Relaxed structures: InAl3P4

Hydrostatic pressure was applied to InAl3P4. The atoms and the lattice relaxed at each pressure.

InAl3P4 (Amm2), relaxed in LDA (GPAW):
{"group": "Amm2", "cell": {"a": 3.912, "b": 7.822, "c": 11.044}, "sites": [["Al", "2b", 0.5, 0, 0.4999], ["Al", "4d", 0, 0.249, 0.2498], ["In", "2b", 0.5, 0, 0.0006], ["P", "2a", 0, 0, 0.3752], ["P", "2a", 0, 0, 0.864], ["P", "4e", 0.5, 0.2397, 0.6303]]}

InAl3P4 (Amm2), relaxed in vdW-DF3-opt2 (Quantum ESPRESSO):
{"group": "Amm2", "cell": {"a": 3.954, "b": 7.911, "c": 11.177}, "sites": [["Al", "2b", 0.5, 0, 0.4999], ["Al", "4d", 0, 0.2492, 0.2499], ["In", "2b", 0.5, 0, 0.0008], ["P", "2a", 0, 0, 0.3751], ["P", "2a", 0, 0, 0.8632], ["P", "4e", 0.5, 0.2388, 0.6307]]}

InAl3P4 (Amm2), at 1.5 GPa, relaxed in r2SCAN (VASP):
{"group": "Amm2", "cell": {"a": 3.921, "b": 7.846, "c": 11.087}, "sites": [["Al", "2b", 0.5, 0, 0.5], ["Al", "4d", 0, 0.2492, 0.2499], ["In", "2b", 0.5, 0, 0.0007], ["P", "2a", 0, 0, 0.3751], ["P", "2a", 0, 0, 0.8631], ["P", "4e", 0.5, 0.239, 0.6307]]}

InAl3P4 (Amm2), at 1.5 GPa, relaxed in PBEsol (VASP):
{"group": "Amm2", "cell": {"a": 3.917, "b": 7.834, "c": 11.061}, "sites": [["Al", "2b", 0.5, 0, 0.4998], ["Al", "4d", 0, 0.2488, 0.2499], ["In", "2b", 0.5, 0, 0.0007], ["P", "2a", 0, 0, 0.3752], ["P", "2a", 0, 0, 0.8635], ["P", "4e", 0.5, 0.2392, 0.6305]]}

InAl3P4 (Amm2), at 1.5 GPa, relaxed in LDA (GPAW):
{"group": "Amm2", "cell": {"a": 3.891, "b": 7.778, "c": 10.98}, "sites": [["Al", "2b", 0.5, 0, 0.4998], ["Al", "4d", 0, 0.2488, 0.2498], ["In", "2b", 0.5, 0, 0.0007], ["P", "2a", 0, 0, 0.3752], ["P", "2a", 0, 0, 0.8639], ["P", "4e", 0.5, 0.2395, 0.6303]]}

InAl3P4 (Amm2), at 1.5 GPa, relaxed in vdW-DF3-opt2 (Quantum ESPRESSO):
{"group": "Amm2", "cell": {"a": 3.93, "b": 7.863, "c": 11.107}, "sites": [["Al", "2b", 0.5, 0, 0.4998], ["Al", "4d", 0, 0.2489, 0.2499], ["In", "2b", 0.5, 0, 0.0009], ["P", "2a", 0, 0, 0.3751], ["P", "2a", 0, 0, 0.863], ["P", "4e", 0.5, 0.2387, 0.6307]]}

InAl3P4 (Amm2), at 1.5 GPa, relaxed in HSE06 (VASP):
{"group": "Amm2", "cell": {"a": 3.918, "b": 7.842, "c": 11.088}, "sites": [["Al", "2b", 0.5, 0, 0.5], ["Al", "4d", 0, 0.2494, 0.2499], ["In", "2b", 0.5, 0, 0.0008], ["P", "2a", 0, 0, 0.375], ["P", "2a", 0, 0, 0.8635], ["P", "4e", 0.5, 0.2391, 0.6305]]}

InAl3P4 (Amm2), at 3 GPa, relaxed in r2SCAN (VASP):
{"group": "Amm2", "cell": {"a": 3.9, "b": 7.805, "c": 11.027}, "sites": [["Al", "2b", 0.5, 0, 0.4999], ["Al", "4d", 0, 0.249, 0.2499], ["In", "2b", 0.5, 0, 0.0008], ["P", "2a", 0, 0, 0.3751], ["P", "2a", 0, 0, 0.863], ["P", "4e", 0.5, 0.2388, 0.6307]]}

InAl3P4 (Amm2), at 3 GPa, relaxed in PBEsol (VASP):
{"group": "Amm2", "cell": {"a": 3.896, "b": 7.791, "c": 10.998}, "sites": [["Al", "2b", 0.5, 0, 0.4998], ["Al", "4d", 0, 0.2485, 0.2499], ["In", "2b", 0.5, 0, 0.0008], ["P", "2a", 0, 0, 0.3753], ["P", "2a", 0, 0, 0.8633], ["P", "4e", 0.5, 0.2391, 0.6306]]}

InAl3P4 (Amm2), at 3 GPa, relaxed in LDA (GPAW):
{"group": "Amm2", "cell": {"a": 3.871, "b": 7.738, "c": 10.92}, "sites": [["Al", "2b", 0.5, 0, 0.4997], ["Al", "4d", 0, 0.2485, 0.2498], ["In", "2b", 0.5, 0, 0.0008], ["P", "2a", 0, 0, 0.3753], ["P", "2a", 0, 0, 0.8637], ["P", "4e", 0.5, 0.2394, 0.6304]]}

InAl3P4 (Amm2), at 3 GPa, relaxed in vdW-DF3-opt2 (Quantum ESPRESSO):
{"group": "Amm2", "cell": {"a": 3.908, "b": 7.819, "c": 11.042}, "sites": [["Al", "2b", 0.5, 0, 0.4997], ["Al", "4d", 0, 0.2487, 0.2499], ["In", "2b", 0.5, 0, 0.0009], ["P", "2a", 0, 0, 0.3752], ["P", "2a", 0, 0, 0.8629], ["P", "4e", 0.5, 0.2385, 0.6308]]}

InAl3P4 (Amm2), at 3 GPa, relaxed in HSE06 (VASP):
{"group": "Amm2", "cell": {"a": 3.897, "b": 7.8, "c": 11.028}, "sites": [["Al", "2b", 0.5, 0, 0.4999], ["Al", "4d", 0, 0.2491, 0.2499], ["In", "2b", 0.5, 0, 0.0008], ["P", "2a", 0, 0, 0.3751], ["P", "2a", 0, 0, 0.8633], ["P", "4e", 0.5, 0.239, 0.6306]]}

InAl3P4 (Amm2), at 6 GPa, relaxed in r2SCAN (VASP):
{"group": "Amm2", "cell": {"a": 3.863, "b": 7.731, "c": 10.917}, "sites": [["Al", "2b", 0.5, 0, 0.4998], ["Al", "4d", 0, 0.2486, 0.2499], ["In", "2b", 0.5, 0, 0.001], ["P", "2a", 0, 0, 0.3752], ["P", "2a", 0, 0, 0.8628], ["P", "4e", 0.5, 0.2386, 0.6308]]}

InAl3P4 (Amm2), at 6 GPa, relaxed in PBEsol (VASP):
{"group": "Amm2", "cell": {"a": 3.858, "b": 7.715, "c": 10.883}, "sites": [["Al", "2b", 0.5, 0, 0.4997], ["Al", "4d", 0, 0.248, 0.2498], ["In", "2b", 0.5, 0, 0.0009], ["P", "2a", 0, 0, 0.3754], ["P", "2a", 0, 0, 0.8629], ["P", "4e", 0.5, 0.2388, 0.6307]]}

InAl3P4 (Amm2), at 6 GPa, relaxed in LDA (GPAW):
{"group": "Amm2", "cell": {"a": 3.835, "b": 7.665, "c": 10.81}, "sites": [["Al", "2b", 0.5, 0, 0.4996], ["Al", "4d", 0, 0.248, 0.2498], ["In", "2b", 0.5, 0, 0.0008], ["P", "2a", 0, 0, 0.3754], ["P", "2a", 0, 0, 0.8634], ["P", "4e", 0.5, 0.2392, 0.6305]]}

InAl3P4 (Amm2), at 6 GPa, relaxed in vdW-DF3-opt2 (Quantum ESPRESSO):
{"group": "Amm2", "cell": {"a": 3.868, "b": 7.74, "c": 10.925}, "sites": [["Al", "2b", 0.5, 0, 0.4996], ["Al", "4d", 0, 0.2482, 0.2499], ["In", "2b", 0.5, 0, 0.0011], ["P", "2a", 0, 0, 0.3753], ["P", "2a", 0, 0, 0.8626], ["P", "4e", 0.5, 0.2383, 0.6309]]}

InAl3P4 (Amm2), at 6 GPa, relaxed in HSE06 (VASP):
{"group": "Amm2", "cell": {"a": 3.86, "b": 7.726, "c": 10.919}, "sites": [["Al", "2b", 0.5, 0, 0.4997], ["Al", "4d", 0, 0.2487, 0.2499], ["In", "2b", 0.5, 0, 0.001], ["P", "2a", 0, 0, 0.3752], ["P", "2a", 0, 0, 0.8631], ["P", "4e", 0.5, 0.2387, 0.6306]]}
